GdScTe2 (R-3m)

GdScTe2 was derived from DyScTe2 (R-3m; itself made from DyS by substitution) by replacing Dy by Gd.

Method
VASP relaxed the cell in PBEsol, with PBE PAW potentials (Sc_sv, Te, Gd), a 500 eV cutoff, Gaussian smearing of 0.1 eV. That geometry also served for SCAN (VASP). A copy was also relaxed with the machine-learned potential SevenNet-0.

Computing times, on virtual CPUs of a shared server
Method | k-points | One run
PBEsol (VASP) | 10×10×10 | 2.9 min on 8 CPUs
SCAN (VASP) | 10×10×10 | 32 min on 2 CPUs
SevenNet-0 | n/a | under 1 s on 1 CPU
One run is the wall time to compute the 4-atom cell from scratch, at fixed geometry with those k-points, plus any analysis of its bands, orbitals and charges, which differs between methods.

The density of states is a broadened average over interpolated bands, and can be 20% or more from the value at the Fermi level itself. The orbitals' densities at the program's own Fermi level add up to more than the PBEsol density of states. Two such values in three are over 10% too low, and some by half. PBEsol: Without U the 4f levels lie too near the Fermi level. SCAN: Without U the 4f levels lie too near the Fermi level. The Fermi velocity is from interpolated bands, which at times puts it 10 to 20% too low. Bulk GdScTe2 was computed with parallel spins. At its relaxed geometry under PBEsol, one antiparallel start ends within 15 meV per magnetic atom, so the true order is left open.

Properties
Formation energy (eV/atom): PBEsol gives −1.310, SevenNet-0 gives −1.317
Spin moment per atom (μB): PBEsol gives 1.69, SCAN gives 1.78
Volume per atom (Å³): PBEsol gives 26.71, SevenNet-0 gives 27.86
Bulk modulus (GPa): SevenNet-0 gives 59
Density of states at E_F (states/eV per atom): PBEsol gives 1.03, SCAN gives 0.65
Mean Fermi velocity (10⁵ m/s): PBEsol gives 3.0, SCAN gives 4.6

It has no band gap in PBEsol, and the states at the Fermi level are mainly Gd f and Sc d.

Stability
At 0 K, SevenNet-0 finds it unstable, with imaginary vibration in a supercell of 16 atoms (down to 57i cm⁻¹).

Structure
data_GdScTe2
_symmetry_space_group_name_H-M 'R-3m'
_symmetry_Int_Tables_number 166
_cell_length_a 4.229
_cell_length_b 4.229
_cell_length_c 20.696
_cell_angle_alpha 90
_cell_angle_beta 90
_cell_angle_gamma 120
loop_
_atom_site_label
_atom_site_fract_x
_atom_site_fract_y
_atom_site_fract_z
Sc1 0 0 0
Te1 0 0 0.2561
Gd1 0 0 0.5